Computed properties of ZrTi2VN4 (R3m)

The starting structure is that of TiN (Fm-3m), with 1/4 of the Ti replaced by V and 1/4 of the Ti replaced by Zr in one ordered arrangement.

Method
The geometry is from r2SCAN (our DFT code, 500 eV cutoff) under symmetry constraints. Single-point runs followed with the hybrid HSE06 (our DFT code). Values from PBEsol (our DFT code) and the machine-learned potential PET-OMAD-S follow a separate relaxation.

Computing times, on virtual CPUs of a shared AMD EPYC server
Method | k-points | One run
r2SCAN (our DFT code) | 15×15×15 | 3.2 min on 1 CPU
r2SCAN (VASP) | 15×15×15 | not given
PBEsol (our DFT code) | 15×15×15 | 1.9 min on 1 CPU
rSCAN (VASP) | 15×15×15 | not given
HSE06 (our DFT code) | 12×12×12 | 87 s on 16 CPUs
PET-OMAD-S | n/a | under 1 s on 1 CPU
One run is the wall time to compute the 8-atom cell from scratch, at fixed geometry with those k-points, plus any analysis of its bands, orbitals and charges, which differs between methods.

HSE06 tends to make a metal's bands too wide and its moments too large, so a GGA is often nearer to measurement. The density of states is a broadened average over interpolated bands, and can be 20% or more from the value at the Fermi level itself.

Structure
Trigonal, R3m (No. 160, hexagonal axes), with a = 3.043 Å, c = 29.634 Å
N 3a (0, 0, 0.3744), 3a (0, 0, 0.1188), 3a (0, 0, 0.8791), 3a (0, 0, 0.6274)
Ti 3a (0, 0, 0.0019), 3a (0, 0, 0.2526)
V 3a (0, 0, 0.7471)
Zr 3a (0, 0, 0.4987)

Properties
Property | r2SCAN | HSE06 | PBEsol | PET-OMAD-S
Formation energy (eV/atom) | −1.698 | n/a | −1.689 | −1.725
Volume per atom (Å³) | 9.90 | n/a | 9.69 | 9.67
Bulk modulus (GPa) | n/a | n/a | 295 | 269
Density of states at E_F (states/eV per atom) | 0.50 | 0.39 | 0.49 | n/a
Shear modulus (GPa) | n/a | n/a | 179 | 144
Debye temperature from elasticity (K) | n/a | n/a | 825 | 744
Highest phonon at Γ (cm⁻¹) | n/a | n/a | 593 | 611

It has no band gap in r2SCAN, and the states at the Fermi level are mainly Ti d and V d. It has none in HSE06 either.

Stability
At 0 K, PBEsol finds an imaginary vibration in a supercell of 1000 atoms, which may only come from too few k-points.